RbNa2As (Fm-3m)

The starting structure is a calculated one from the Alexandria database (agm002165205).

The geometry is from PBEsol (Quantum ESPRESSO, 40 Ry cutoff) under symmetry constraints. Values from the hybrid HSE06 (VASP), the machine-learned potential PET-MAD-S 1.6 and r2SCAN (VASP) follow a separate relaxation.

Computing times, on virtual CPUs of a shared Intel Xeon server
Method | k-points | One run
PBEsol (Quantum ESPRESSO) | 7×7×7 | 61 s on 1 CPU
r2SCAN (VASP) | 7×7×7 | not given
r2SCANh (VASP) | 3×3×3 | not given
HSE06 (VASP) | 3×3×3 | not given
PET-MAD-S 1.6 | n/a | under 1 s on 1 CPU
One run is the wall time to compute the 4-atom cell from scratch, at fixed geometry with those k-points, plus any analysis of its bands, orbitals and charges, which differs between methods. Semilocal runs correct the energies, forces and stresses of r2SCANh (VASP) and HSE06 (VASP) for a coarse k-mesh, and a single run's time leaves them out.

The HSE06 k-mesh is coarse, which can put its gap about 0.05 eV off.

data_RbNa2As
_symmetry_space_group_name_H-M 'Fm-3m'
_symmetry_Int_Tables_number 225
_cell_length_a 7.48
_cell_length_b 7.48
_cell_length_c 7.48
_cell_angle_alpha 90
_cell_angle_beta 90
_cell_angle_gamma 90
loop_
_atom_site_label
_atom_site_fract_x
_atom_site_fract_y
_atom_site_fract_z
Na1 0.25 0.25 0.25
As1 0 0 0.5
Rb1 0 0 0

Property | PBEsol | HSE06 | PET-MAD-S 1.6 | r2SCAN
Band gap (eV) | 0.45 | 1.11 | n/a | 1.15
Formation energy (eV/atom) | −0.325 | −0.382 | −0.475 | −0.472
Volume per atom (Å³) | 26.16 | 26.61 | 26.45 | 26.21
Bulk modulus (GPa) | 22 | n/a | 23 | n/a
Harmonic-mean electron mass (m_e) | 0.057 | 0.104 | n/a | 0.121
Harmonic-mean hole mass (m_e) | 0.16 | 0.26 | n/a | 0.31
Shear modulus (GPa) | 11 | n/a | 11 | n/a
Debye temperature from elasticity (K) | 204 | n/a | 202 | n/a

In PBEsol the gap is direct; the valence edge is mainly As p; the conduction edge is mainly Na s and As s. The hybrid r2SCANh in the program VASP disagrees on the band gap, giving 1.58 eV.

At 0 K, PBEsol finds no imaginary vibration at the zone centre.